Relaxed structures: Y3PdAl5

One point defect at a time was put into Y3PdAl5: Y-on-Al antisite (9-fold site); Al vacancy (6-fold site); Pd-on-Y antisite. The perfect cell has 27 atoms. Its lattice was held, and the atoms relaxed.

Y3PdAl5 (P31m), relaxed in r2SCAN:
{"group": "P31m", "cell": {"a": 6.992, "c": 4.382}, "sites": [["Al", "2b", "1/3", "2/3", 0.4999], ["Al", "3c", 0, 0.2329, 0.5002], ["Pd", "1a", 0, 0, 0], ["Y", "3c", 0, 0.586, 0.9998]]}

Y3PdAl5 (P31m), relaxed in PBEsol:
{"group": "P31m", "cell": {"a": 6.955, "c": 4.33}, "sites": [["Al", "2b", "1/3", "2/3", 0.5001], ["Al", "3c", 0, 0.7665, 0.4998], ["Pd", "1a", 0, 0, 0], ["Y", "3c", 0, 0.414, 0.0001]]}

A neutral Y-on-Al antisite (9-fold site) in Y3PdAl5 (P31m), 27-atom cell, relaxed in r2SCAN:
{"group": "R3", "cell": {"a": 12.111, "c": 13.146}, "sites": [["Al", "3a", 0, 0, 0.1682], ["Al", "3a", 0, 0, 0.8308], ["Al", "9b", 0.0052, 0.6675, 0.167], ["Al", "9b", 0.1452, 0.3971, 0.1645], ["Al", "9b", 0.1551, 0.4106, 0.4998], ["Al", "9b", 0.1584, 0.4121, 0.8335], ["Pd", "9b", 0.0067, 0.3377, 0.6657], ["Y", "3a", 0, 0, 0.5047], ["Y", "9b", 0.0553, 0.8623, 0.9991], ["Y", "9b", 0.0604, 0.8572, 0.6731], ["Y", "9b", 0.0623, 0.8616, 0.3293]]}

A neutral Y-on-Al antisite (9-fold site) in Y3PdAl5 (P31m), 27-atom cell, relaxed in PBEsol:
{"group": "R3", "cell": {"a": 12.047, "c": 12.991}, "sites": [["Al", "3a", 0, 0, 0.4971], ["Al", "3a", 0, 0, 0.835], ["Al", "9b", 0.0042, 0.6677, 0.8336], ["Al", "9b", 0.1462, 0.3978, 0.8316], ["Al", "9b", 0.1557, 0.4111, 0.166], ["Al", "9b", 0.1588, 0.4122, 0.5005], ["Pd", "9b", 0.0063, 0.3378, 0.3325], ["Y", "3a", 0, 0, 0.1712], ["Y", "9b", 0.0553, 0.8626, 0.6657], ["Y", "9b", 0.0605, 0.8576, 0.3386], ["Y", "9b", 0.0617, 0.8616, 0.997]]}

A neutral Al vacancy (6-fold site) in Y3PdAl5 (P31m), 27-atom cell, relaxed in r2SCAN:
26
Lattice="6.9922 0 4.3822 -3.4961 6.0554 4.3822 -3.4961 -6.0554 4.3822" pbc="T T T"
Al -0.78 -1.367 2.193
Al 1.574 -0.008 2.193
Pd -3.439 5.956 4.317
Y -2.065 -3.562 4.382
Y 1.467 -2.542 4.386
Pd 0.065 -0.113 4.446
Y -2.844 0.011 4.382
Y 4.117 0.007 4.382
Y 1.413 2.469 4.382
Y -2.048 3.547 4.377
Al -0.82 1.42 6.55
Al -0.024 -4.038 6.581
Al -3.495 -1.983 6.567
Al 3.509 -1.998 6.581
Al -0.832 -1.407 6.609
Al 1.634 0.017 6.609
Al -3.502 2.033 6.569
Al 3.465 2.035 6.567
Al -0.009 4.049 6.569
Y 1.427 -2.472 8.761
Y -2.914 0.006 8.763
Pd -0.02 0.035 8.767
Y 1.452 2.527 8.763
Al -0.84 -1.413 10.918
Al 1.643 0.021 10.918
Al -0.814 1.41 10.991

A neutral Al vacancy (6-fold site) in Y3PdAl5 (P31m), 27-atom cell, relaxed in PBEsol:
26
Lattice="6.9551 0 4.3304 -3.4775 6.0233 4.3304 -3.4775 -6.0233 4.3304" pbc="T T T"
Al -0.788 -1.346 2.168
Al 1.56 0.009 2.168
Y -2.056 -3.547 4.327
Y 1.456 -2.522 4.335
Y -2.832 0.005 4.338
Y 4.099 0.007 4.327
Y 1.412 2.455 4.338
Y -2.038 3.529 4.333
Pd -3.426 5.934 4.268
Pd 0.056 -0.098 4.392
Al -0.022 -4.018 6.501
Al -3.485 -2.002 6.492
Al 3.491 -1.99 6.501
Al -0.832 -1.405 6.53
Al 1.633 0.018 6.53
Al -0.817 1.415 6.475
Al -3.485 2.026 6.492
Al 3.476 2.017 6.492
Al -0.012 4.031 6.492
Y 1.422 -2.463 8.65
Y -2.899 0.004 8.656
Pd -0.019 0.033 8.662
Y 1.446 2.512 8.656
Al -0.834 -1.412 10.788
Al 1.64 0.016 10.788
Al -0.812 1.407 10.856

A neutral Pd-on-Y antisite in Y3PdAl5 (P31m), 27-atom cell, relaxed in r2SCAN:
27
Lattice="6.9922 0 4.3822 -3.4961 6.0554 4.3822 -3.4961 -6.0554 4.3822" pbc="T T T"
Al -0.876 -1.391 2.24
Al 1.642 0.063 2.24
Al -0.812 1.406 2.191
Y -2.976 0.06 4.318
Y 1.436 2.607 4.318
Y 1.427 -2.472 4.355
Pd -0.02 0.034 4.399
Y -2.07 3.585 4.423
Pd -3.482 6.03 4.408
Y -1.995 -3.523 4.46
Y 4.049 -0.033 4.46
Al -3.686 -2.022 6.435
Al 3.594 2.182 6.435
Al -0.904 -1.361 6.527
Al 1.631 0.102 6.527
Al -0.821 1.423 6.57
Al -3.515 2.033 6.574
Al -0.003 4.061 6.574
Al 0.14 -3.929 6.706
Al 3.333 -2.086 6.706
Pd 0.066 -0.115 8.712
Pd 1.881 -3.259 8.753
Y -2.902 0.026 8.759
Y 1.428 2.526 8.759
Al -0.856 -1.346 10.948
Al 1.593 0.068 10.948
Al -0.799 1.383 10.968

A neutral Pd-on-Y antisite in Y3PdAl5 (P31m), 27-atom cell, relaxed in PBEsol:
27
Lattice="6.9551 0 4.3304 -3.4775 6.0233 4.3304 -3.4775 -6.0233 4.3304" pbc="T T T"
Pd 0.01 -0.017 0.025
Al -0.875 -1.389 2.214
Al 1.64 0.063 2.214
Al -0.81 1.402 2.164
Y 1.419 -2.458 4.304
Pd -0.02 0.035 4.345
Y -2.961 0.061 4.266
Y 1.427 2.595 4.266
Y -1.986 -3.508 4.409
Y 4.031 -0.034 4.409
Y -2.06 3.568 4.372
Al -3.667 -2.01 6.356
Al -0.901 -1.361 6.444
Al 1.629 0.1 6.444
Al 3.574 2.171 6.356
Al -0.817 1.416 6.501
Al -3.494 2.021 6.497
Al -0.003 4.037 6.497
Al 0.139 -3.907 6.63
Al 3.314 -2.074 6.63
Pd 0.088 -0.153 8.609
Pd 1.837 -3.181 8.65
Y -2.878 0.024 8.655
Y 1.418 2.504 8.655
Al -0.853 -1.346 10.823
Al 1.592 0.066 10.823
Al -0.794 1.375 10.83
